Relaxed structures: UPdGa

Films of UPdGa with (10-10) faces were cut to different thicknesses. Each has the bulk's composition, and bare surfaces. Indices refer to the conventional cell of the ordered crystal (P-62m). The in-plane lattice was held at the bulk's, and all atoms relaxed.

UPdGa (P-62m), spin-polarized, relaxed in PBEsol:
{"group": "P-62m", "cell": {"a": 6.763, "c": 4.193}, "sites": [["Ga", "3f", 0, 0.7627, 0], ["Pd", "1b", 0, 0, 0.5], ["Pd", "2c", "1/3", "2/3", 0], ["U", "3g", 0, 0.4309, 0.5]]}

The (10-10) surface of UPdGa (P-62m), 5.9 Å film, spin-polarized, relaxed in PBEsol:
9
Lattice="4.1929 0 0 0 6.7632 0 0 0 18.0469" pbc="T T F"
U 2.096 1.836 6.801
Pd 0 6.707 7.154
Ga 0 4.149 7.401
Ga 0 1.88 9.023
Pd 2.096 3.576 9.023
U 2.096 6.356 9.023
Ga 0 4.149 10.645
Pd 0 6.707 10.893
U 2.096 1.836 11.246

The (10-10) surface of UPdGa (P-62m), 11.7 Å film, spin-polarized, relaxed in PBEsol:
18
Lattice="4.1929 0 0 0 6.7632 0 0 0 23.903" pbc="T T F"
U 2.096 1.742 6.852
Pd 0 6.611 7.124
Ga 0 4.043 7.361
Ga 0 1.833 9.049
U 2.096 6.335 8.957
Pd 2.096 3.47 9.137
Ga 0 4.287 10.385
Pd 0 0.093 10.977
U 2.096 2.02 11.596
U 2.096 5.402 12.307
Pd 0 3.474 12.926
Ga 0 0.905 13.518
Pd 2.096 0.089 14.766
U 2.096 2.953 14.946
Ga 0 5.214 14.854
Ga 0 0.662 16.542
Pd 0 3.23 16.779
U 2.096 5.124 17.051

The (10-10) surface of UPdGa (P-62m), 17.6 Å film, spin-polarized, relaxed in PBEsol:
27
Lattice="4.1929 0 0 0 6.7632 0 0 0 29.7592" pbc="T T F"
U 2.096 1.719 6.851
Pd 0 6.59 7.129
Ga 0 4.021 7.363
U 2.096 6.309 8.961
Ga 0 1.804 9.052
Pd 2.096 3.445 9.137
Ga 0 4.257 10.391
Pd 0 0.052 10.974
U 2.096 1.981 11.583
U 2.096 5.368 12.346
Pd 0 3.443 12.931
Ga 0 0.854 13.491
Pd 2.096 0.055 14.88
U 2.096 2.966 14.88
Ga 0 5.217 14.88
Ga 0 0.854 16.268
Pd 0 3.443 16.829
U 2.096 5.368 17.414
U 2.096 1.981 18.176
Pd 0 0.052 18.785
Ga 0 4.257 19.368
Pd 2.096 3.445 20.623
Ga 0 1.804 20.707
U 2.096 6.309 20.799
Ga 0 4.021 22.396
Pd 0 6.59 22.631
U 2.096 1.719 22.909
